Relaxed structures: YSi2

The amount of Ir in YSi2 was varied, by putting it in place of one Si atom in cells of 72, 48 and 24 atoms. In each cell the atoms and the lattice relaxed.

YSi2 (P6/mmm), relaxed in r2SCAN+rVV10 (VASP):
{"group": "P6/mmm", "cell": {"a": 4.074, "c": 3.965}, "sites": [["Si", "2d", "1/3", "2/3", 0.5], ["Y", "1a", 0, 0, 0]]}

Ir substituting for Si in YSi2 (P6/mmm), 2.08% Ir, relaxed in r2SCAN (our DFT code):
{"group": "R32", "cell": {"a": 14.078, "c": 24.035}, "sites": [["Ir", "3b", 0, 0, 0.5], ["Si", "3a", 0, 0, 0], ["Si", "6c", 0, 0, 0.1665], ["Si", "6c", 0, 0, 0.3334], ["Si", "9d", 0, 0.1665, 0], ["Si", "9d", 0, 0.501, 0], ["Si", "9d", 0, 0.6675, 0], ["Si", "9e", 0, 0.1632, 0.5], ["Si", "9e", 0, 0.4999, 0.5], ["Si", "9e", 0, 0.6677, 0.5], ["Si", "18f", 0.0001, 0.1671, 0.3336], ["Si", "18f", 0.0001, 0.4999, 0.667], ["Si", "18f", 0.0002, 0.1671, 0.1666], ["Si", "18f", 0.0008, 0.4993, 0.1665], ["Y", "18f", 0.0002, 0.8325, 0.585], ["Y", "18f", 0.0003, 0.3344, 0.4163], ["Y", "18f", 0.0012, 0.8345, 0.9165], ["Y", "18f", 0.0014, 0.8345, 0.75]]}

Ir substituting for Si in YSi2 (P6/mmm), 2.08% Ir, relaxed in PBEsol (our DFT code):
{"group": "R32", "cell": {"a": 14.062, "c": 23.438}, "sites": [["Ir", "3a", 0, 0, 0], ["Si", "3b", 0, 0, 0.5], ["Si", "6c", 0, 0, 0.1661], ["Si", "6c", 0, 0, 0.3334], ["Si", "9d", 0, 0.1633, 0], ["Si", "9d", 0, 0.4993, 0], ["Si", "9d", 0, 0.6669, 0], ["Si", "9e", 0, 0.1668, 0.5], ["Si", "9e", 0, 0.5015, 0.5], ["Si", "9e", 0, 0.6678, 0.5], ["Si", "18f", 0.0002, 0.4998, 0.8332], ["Si", "18f", 0.0004, 0.167, 0.8336], ["Si", "18f", 0.0006, 0.1673, 0.6666], ["Si", "18f", 0.001, 0.4998, 0.6666], ["Y", "18f", 0.0001, 0.3329, 0.7504], ["Y", "18f", 0.0003, 0.832, 0.0847], ["Y", "18f", 0.0011, 0.8344, 0.4166], ["Y", "18f", 0.0012, 0.8343, 0.25]]}

Ir substituting for Si in YSi2 (P6/mmm), 2.08% Ir, relaxed in HSE06 (our DFT code):
{"group": "R32", "cell": {"a": 14.06, "c": 23.923}, "sites": [["Ir", "3b", 0, 0, 0.5], ["Si", "3a", 0, 0, 0], ["Si", "6c", 0, 0, 0.1665], ["Si", "6c", 0, 0, 0.3337], ["Si", "9d", 0, 0.1666, 0], ["Si", "9d", 0, 0.5017, 0], ["Si", "9d", 0, 0.6681, 0], ["Si", "9e", 0, 0.1629, 0.5], ["Si", "9e", 0, 0.4993, 0.5], ["Si", "9e", 0, 0.6673, 0.5], ["Si", "18f", 0, 0.4996, 0.3329], ["Si", "18f", 0.0004, 0.1673, 0.3338], ["Si", "18f", 0.0006, 0.1672, 0.1666], ["Si", "18f", 0.001, 0.4995, 0.1665], ["Y", "18f", 0.0004, 0.8323, 0.5848], ["Y", "18f", 0.0004, 0.3343, 0.4163], ["Y", "18f", 0.0016, 0.8348, 0.9166], ["Y", "18f", 0.0018, 0.8348, 0.75]]}

Ir substituting for Si in YSi2 (P6/mmm), 3.12% Ir, relaxed in r2SCAN (our DFT code):
{"group": "Fmm2", "cell": {"a": 16.04, "b": 16.588, "c": 13.786}, "sites": [["Ir", "4a", 0, 0, 0.2902], ["Si", "4a", 0, 0, 0.4566], ["Si", "4a", 0, 0, 0.7922], ["Si", "4a", 0, 0, 0.9617], ["Si", "8b", 0.25, 0.25, 0.2916], ["Si", "8b", 0.25, 0.25, 0.4606], ["Si", "8c", 0, 0.1215, 0.2098], ["Si", "8c", 0, 0.1233, 0.542], ["Si", "8c", 0, 0.1252, 0.7105], ["Si", "8c", 0, 0.1271, 0.0399], ["Si", "8c", 0, 0.2475, 0.4584], ["Si", "8c", 0, 0.2484, 0.2884], ["Si", "8d", 0.2487, 0, 0.459], ["Si", "8d", 0.2498, 0, 0.29], ["Si", "16e", 0.2496, 0.1245, 0.0403], ["Si", "16e", 0.2497, 0.1252, 0.2094], ["Y", "8d", 0.1248, 0, 0.6263], ["Y", "8d", 0.1279, 0, 0.1237], ["Y", "16e", 0.1248, 0.125, 0.8745], ["Y", "16e", 0.1252, 0.2498, 0.6252], ["Y", "16e", 0.1273, 0.1256, 0.3755]]}

Ir substituting for Si in YSi2 (P6/mmm), 3.12% Ir, relaxed in PBEsol (our DFT code):
{"group": "Fmm2", "cell": {"a": 15.628, "b": 16.536, "c": 13.799}, "sites": [["Ir", "4a", 0, 0, 0.291], ["Si", "4a", 0, 0, 0.4571], ["Si", "4a", 0, 0, 0.7905], ["Si", "4a", 0, 0, 0.9598], ["Si", "8b", 0.25, 0.25, 0.2918], ["Si", "8b", 0.25, 0.25, 0.4606], ["Si", "8c", 0, 0.1215, 0.2101], ["Si", "8c", 0, 0.124, 0.5417], ["Si", "8c", 0, 0.1257, 0.7101], ["Si", "8c", 0, 0.1257, 0.0406], ["Si", "8c", 0, 0.2481, 0.2892], ["Si", "8c", 0, 0.249, 0.4589], ["Si", "8d", 0.2487, 0, 0.4586], ["Si", "8d", 0.2491, 0, 0.2898], ["Si", "16e", 0.2497, 0.1253, 0.2092], ["Si", "16e", 0.2499, 0.1244, 0.0405], ["Y", "8d", 0.125, 0, 0.6256], ["Y", "8d", 0.1274, 0, 0.1232], ["Y", "16e", 0.1247, 0.1251, 0.8746], ["Y", "16e", 0.125, 0.2496, 0.1253], ["Y", "16e", 0.1267, 0.1263, 0.3758]]}

Ir substituting for Si in YSi2 (P6/mmm), 3.12% Ir, relaxed in HSE06 (our DFT code):
{"group": "Fmm2", "cell": {"a": 15.962, "b": 16.688, "c": 13.675}, "sites": [["Ir", "4a", 0, 0, 0.2896], ["Si", "4a", 0, 0, 0.4565], ["Si", "4a", 0, 0, 0.7916], ["Si", "4a", 0, 0, 0.9619], ["Si", "8b", 0.25, 0.25, 0.2915], ["Si", "8b", 0.25, 0.25, 0.4612], ["Si", "8c", 0, 0.1207, 0.2097], ["Si", "8c", 0, 0.1224, 0.5425], ["Si", "8c", 0, 0.1262, 0.7118], ["Si", "8c", 0, 0.128, 0.0389], ["Si", "8c", 0, 0.2464, 0.4588], ["Si", "8c", 0, 0.2472, 0.2878], ["Si", "8d", 0.2486, 0, 0.4589], ["Si", "8d", 0.2497, 0, 0.2892], ["Si", "16e", 0.2495, 0.1253, 0.2097], ["Si", "16e", 0.2498, 0.1243, 0.04], ["Y", "8d", 0.1247, 0, 0.6269], ["Y", "8d", 0.1281, 0, 0.1233], ["Y", "16e", 0.1249, 0.1256, 0.8744], ["Y", "16e", 0.1253, 0.2498, 0.6252], ["Y", "16e", 0.1273, 0.1255, 0.3756]]}

Ir substituting for Si in YSi2 (P6/mmm), 6.25% Ir, relaxed in r2SCAN (our DFT code):
{"group": "P-6m2", "cell": {"a": 8.11, "c": 8.041}, "sites": [["Ir", "1f", "2/3", "1/3", 0.5], ["Si", "1a", 0, 0, 0], ["Si", "1b", 0, 0, 0.5], ["Si", "1e", "2/3", "1/3", 0], ["Si", "3j", 0.0002, 0.5001, 0], ["Si", "3j", 0.1655, 0.331, 0], ["Si", "3k", 0.1703, 0.3406, 0.5], ["Si", "3k", 0.5034, 0.0069, 0.5], ["Y", "2h", "1/3", "2/3", 0.246], ["Y", "6n", 0.3344, 0.1672, 0.2434]]}

Ir substituting for Si in YSi2 (P6/mmm), 6.25% Ir, relaxed in PBEsol (our DFT code):
{"group": "P-6m2", "cell": {"a": 8.09, "c": 7.856}, "sites": [["Ir", "1e", "2/3", "1/3", 0], ["Si", "1a", 0, 0, 0], ["Si", "1b", 0, 0, 0.5], ["Si", "1f", "2/3", "1/3", 0.5], ["Si", "3j", 0.1697, 0.3393, 0], ["Si", "3j", 0.5031, 0.0063, 0], ["Si", "3k", 0.0007, 0.5003, 0.5], ["Si", "3k", 0.1655, 0.3309, 0.5], ["Y", "2h", "1/3", "2/3", 0.2528], ["Y", "6n", 0.3328, 0.1664, 0.2548]]}

Ir substituting for Si in YSi2 (P6/mmm), 6.25% Ir, relaxed in LDA (Quantum ESPRESSO):
{"group": "P-6m2", "cell": {"a": 8.03, "c": 7.789}, "sites": [["Ir", "1f", "2/3", "1/3", 0.5], ["Si", "1a", 0, 0, 0], ["Si", "1b", 0, 0, 0.5], ["Si", "1e", "2/3", "1/3", 0], ["Si", "3j", 0.0008, 0.5004, 0], ["Si", "3j", 0.1654, 0.3308, 0], ["Si", "3k", 0.1696, 0.3391, 0.5], ["Si", "3k", 0.5029, 0.0059, 0.5], ["Y", "2h", "1/3", "2/3", 0.2474], ["Y", "6n", 0.3326, 0.1663, 0.2454]]}

Ir substituting for Si in YSi2 (P6/mmm), 6.25% Ir, relaxed in r2SCAN+rVV10 (VASP):
{"group": "P-6m2", "cell": {"a": 8.099, "c": 8.004}, "sites": [["Ir", "1d", "1/3", "2/3", 0.5], ["Si", "1c", "1/3", "2/3", 0], ["Si", "1e", "2/3", "1/3", 0], ["Si", "1f", "2/3", "1/3", 0.5], ["Si", "3j", 0.1665, 0.3331, 0], ["Si", "3j", 0.3357, 0.1678, 0], ["Si", "3k", 0.1697, 0.3393, 0.5], ["Si", "3k", 0.3265, 0.1633, 0.5], ["Y", "2g", 0, 0, 0.2462], ["Y", "6n", 0.0009, 0.5004, 0.2439]]}

Ir substituting for Si in YSi2 (P6/mmm), 6.25% Ir, relaxed in HSE06 (our DFT code):
{"group": "P-6m2", "cell": {"a": 8.097, "c": 8.003}, "sites": [["Ir", "1f", "2/3", "1/3", 0.5], ["Si", "1a", 0, 0, 0], ["Si", "1b", 0, 0, 0.5], ["Si", "1e", "2/3", "1/3", 0], ["Si", "3j", 0.0002, 0.5001, 0], ["Si", "3j", 0.1654, 0.3308, 0], ["Si", "3k", 0.1707, 0.3415, 0.5], ["Si", "3k", 0.5038, 0.0075, 0.5], ["Y", "2h", "1/3", "2/3", 0.2462], ["Y", "6n", 0.3341, 0.1671, 0.2436]]}

Ir substituting for Si in YSi2 (P6/mmm), 6.25% Ir, relaxed in optB88-vdW (CP2K):
{"group": "P-6m2", "cell": {"a": 8.147, "c": 8.007}, "sites": [["Ir", "1a", 0, 0, 0], ["Si", "1b", 0, 0, 0.5], ["Si", "1c", "1/3", "2/3", 0], ["Si", "1d", "1/3", "2/3", 0.5], ["Si", "3j", 0.3281, 0.1641, 0], ["Si", "3j", 0.5033, 0.0067, 0], ["Si", "3k", 0.0029, 0.5014, 0.5], ["Si", "3k", 0.3342, 0.1671, 0.5], ["Y", "2i", "2/3", "1/3", 0.2534], ["Y", "6n", 0.1662, 0.3325, 0.2553]]}
